Relaxed structures: Y2TiPt3Al4

One point defect at a time was put into Y2TiPt3Al4: Al vacancy (site 3 of 3); Y-on-Pt antisite (5-fold site). The perfect cell has 30 atoms. Its lattice was held, and the atoms relaxed.

Y2TiPt3Al4 (P-4m2), relaxed in r2SCAN:
{"group": "P-4m2", "cell": {"a": 4.116, "c": 11.012}, "sites": [["Al", "1c", 0.5, 0.5, 0.5], ["Al", "1d", 0, 0, 0.5], ["Al", "2g", 0, 0.5, 0.1463], ["Pt", "1b", 0.5, 0.5, 0], ["Pt", "2g", 0, 0.5, 0.3689], ["Ti", "1a", 0, 0, 0], ["Y", "2g", 0, 0.5, 0.7485]]}

Y2TiPt3Al4 (P-4m2), relaxed in PBEsol:
{"group": "P-4m2", "cell": {"a": 4.077, "c": 11.032}, "sites": [["Al", "1c", 0.5, 0.5, 0.5], ["Al", "1d", 0, 0, 0.5], ["Al", "2g", 0, 0.5, 0.1462], ["Pt", "1b", 0.5, 0.5, 0], ["Pt", "2g", 0, 0.5, 0.3674], ["Ti", "1a", 0, 0, 0], ["Y", "2g", 0, 0.5, 0.748]]}

Y2TiPt3Al4 (P-4m2), relaxed in r2SCAN+D3(BJ)-ATM:
{"group": "P-4m2", "cell": {"a": 4.097, "c": 11.0}, "sites": [["Al", "1c", 0.5, 0.5, 0.5], ["Al", "1d", 0, 0, 0.5], ["Al", "2g", 0, 0.5, 0.1464], ["Pt", "1b", 0.5, 0.5, 0], ["Pt", "2g", 0, 0.5, 0.3685], ["Ti", "1a", 0, 0, 0], ["Y", "2g", 0, 0.5, 0.7485]]}

A neutral Al vacancy (site 3 of 3) in Y2TiPt3Al4 (P-4m2), 30-atom cell, relaxed in r2SCAN:
29
Lattice="4.1156 4.1156 0 -8.2312 4.1156 0 0 0 11.0115" pbc="T T T"
Pt -2.112 2.081 0.025
Pt -6.119 6.15 0.025
Pt -2.058 6.173 0.014
Al 2.058 4.116 1.526
Al -6.262 4.068 1.577
Al -1.97 4.164 1.577
Y -4.088 2.097 2.776
Y 0 2.058 2.777
Y -4.143 6.134 2.776
Pt 2.058 4.116 4.046
Pt -6.199 4.125 4.074
Pt -2.033 4.106 4.074
Al -0.009 0.016 5.545
Al -2.034 2.043 5.537
Al 2.034 2.072 5.537
Al -4.116 4.116 5.514
Al 0.009 4.1 5.545
Al -2.058 6.173 5.53
Pt -4.106 2.055 6.996
Pt -4.125 6.176 6.996
Pt 0 2.058 7.083
Y -2.11 4.039 8.219
Y 2.058 4.116 8.214
Y -6.121 4.192 8.219
Al -0.049 5.998 9.501
Al -4.067 6.349 9.501
Ti 0.014 0.512 10.796
Ti -0.014 3.603 10.796
Ti -4.116 4.116 10.977

A neutral Al vacancy (site 3 of 3) in Y2TiPt3Al4 (P-4m2), 30-atom cell, relaxed in PBEsol:
29
Lattice="4.077 4.077 0 -8.154 4.077 0 0 0 11.0323" pbc="T T T"
Pt -2.105 2.062 0.016
Pt -6.049 6.092 0.016
Pt -2.039 6.116 0.009
Al 2.039 4.077 1.528
Al -6.217 4.026 1.574
Al -1.937 4.128 1.574
Y 0 2.039 2.775
Y -4.046 2.086 2.795
Y -4.108 6.068 2.795
Pt 2.039 4.077 4.042
Pt -6.147 4.095 4.063
Pt -2.007 4.059 4.063
Al -4.077 4.077 5.521
Al -2.039 6.116 5.533
Al -0.011 0.024 5.566
Al -2.007 2.023 5.562
Al 2.007 2.054 5.562
Al 0.011 4.053 5.566
Pt -4.073 2.037 7.019
Pt -4.081 6.117 7.019
Pt 0 2.039 7.155
Y -2.089 3.997 8.236
Y 2.039 4.077 8.234
Y -6.065 4.157 8.236
Al -0.057 5.945 9.505
Al -4.02 6.286 9.505
Ti 0.007 0.509 10.8
Ti -0.007 3.568 10.8
Ti -4.077 4.077 10.997

A neutral Al vacancy (site 3 of 3) in Y2TiPt3Al4 (P-4m2), 30-atom cell, relaxed in r2SCAN+D3(BJ)-ATM:
29
Lattice="4.0975 4.0975 0 -8.195 4.0975 0 0 0 10.9996" pbc="T T T"
Pt -2.11 2.07 0.024
Pt -6.085 6.125 0.024
Pt -2.049 6.146 0.012
Al 2.049 4.097 1.525
Al -6.237 4.049 1.574
Al -1.958 4.146 1.574
Y 0 2.049 2.772
Y -4.07 2.089 2.775
Y -4.125 6.106 2.775
Pt 2.049 4.097 4.039
Pt -6.173 4.11 4.065
Pt -2.022 4.085 4.065
Al -0.009 0.02 5.542
Al -2.022 2.034 5.536
Al 2.022 2.063 5.536
Al -4.097 4.097 5.507
Al 0.009 4.077 5.542
Al -2.049 6.146 5.52
Pt 0.007 6.142 6.989
Pt -4.104 6.151 6.989
Pt 0 2.049 7.099
Y -2.101 4.022 8.211
Y 2.049 4.097 8.209
Y -6.094 4.173 8.211
Al -0.051 5.974 9.485
Al -4.047 6.318 9.485
Ti 0.014 0.507 10.779
Ti -0.014 3.591 10.779
Ti -4.097 4.097 10.965

A neutral Y-on-Pt antisite (5-fold site) in Y2TiPt3Al4 (P-4m2), 30-atom cell, relaxed in r2SCAN:
30
Lattice="4.1156 4.1156 0 -8.2312 4.1156 0 0 0 11.0115" pbc="T T T"
Ti -4.116 4.116 0.023
Ti 0.032 4.329 0.024
Ti -4.148 8.017 0.024
Pt -2.159 2.059 0.114
Pt -6.072 6.173 0.114
Al -6.212 4.095 1.578
Al -2.019 4.137 1.578
Al 2.058 4.116 1.653
Y -4.121 2.102 2.68
Y 0 2.058 2.688
Y -4.11 6.129 2.68
Pt -6.016 3.896 4.005
Pt -2.216 4.336 4.005
Pt 2.058 4.116 4.053
Al -2.17 2.188 5.205
Al -0.098 4.261 5.222
Al -6.061 6.043 5.205
Al -4.018 8.086 5.222
Al -4.116 4.116 5.688
Al -2.058 6.173 5.743
Y 0 2.058 7.037
Pt 0.175 6.026 6.951
Pt -4.291 6.32 6.951
Y -6.124 4.039 8.341
Y -2.108 4.193 8.341
Y 2.058 4.116 8.49
Al -4.085 2.147 9.361
Al -4.146 6.084 9.361
Al 0 2.058 9.847
Pt -2.058 6.173 10.964

A neutral Y-on-Pt antisite (5-fold site) in Y2TiPt3Al4 (P-4m2), 30-atom cell, relaxed in PBEsol:
30
Lattice="4.077 4.077 0 -8.154 4.077 0 0 0 11.0323" pbc="T T T"
Ti -4.077 4.077 0.032
Ti 0.01 4.26 0.021
Ti -4.087 7.971 0.021
Pt -2.13 2.047 0.111
Pt -6.024 6.107 0.111
Al -6.151 4.051 1.605
Al -2.003 4.103 1.605
Al 2.039 4.077 1.632
Y 0 2.039 2.709
Y -4.062 2.061 2.657
Y -4.092 6.093 2.657
Pt -5.902 3.802 4.021
Pt 2.039 4.077 4.029
Pt -2.252 4.352 4.021
Al -2.153 2.181 5.192
Al -0.112 4.219 5.202
Al -6.001 5.973 5.192
Al -3.965 8.012 5.202
Al -4.077 4.077 5.773
Al -2.039 6.116 5.823
Y 0 2.039 7.016
Pt 0.205 5.929 6.987
Pt -4.282 6.302 6.987
Y -6.083 4.013 8.364
Y -2.071 4.141 8.364
Y 2.039 4.077 8.524
Al -4.052 2.132 9.386
Al -4.102 6.022 9.386
Al 0 2.039 9.799
Pt -2.039 6.116 10.991

A neutral Y-on-Pt antisite (5-fold site) in Y2TiPt3Al4 (P-4m2), 30-atom cell, relaxed in r2SCAN+D3(BJ)-ATM:
30
Lattice="4.0975 4.0975 0 -8.195 4.0975 0 0 0 10.9996" pbc="T T T"
Ti -4.097 4.097 0.026
Ti 0.028 4.301 0.023
Ti -4.125 7.992 0.023
Pt -2.144 2.051 0.113
Pt -6.051 6.144 0.113
Al -6.185 4.075 1.581
Al -2.01 4.12 1.581
Al 2.049 4.097 1.648
Y 0 2.049 2.693
Y -4.097 2.086 2.672
Y -4.098 6.109 2.672
Pt -5.978 3.866 4
Pt 2.049 4.097 4.042
Pt -2.217 4.329 4
Al -2.159 2.183 5.197
Al -0.101 4.24 5.213
Al -6.036 6.012 5.197
Al -3.996 8.053 5.213
Al -4.097 4.097 5.696
Al -2.049 6.146 5.75
Y 0 2.049 7.025
Pt 0.182 5.99 6.95
Pt -4.28 6.302 6.95
Y -6.1 4.023 8.33
Y -2.095 4.172 8.33
Y 2.049 4.097 8.481
Al -4.067 2.139 9.353
Al -4.128 6.056 9.353
Al 0 2.049 9.818
Pt -2.049 6.146 10.953
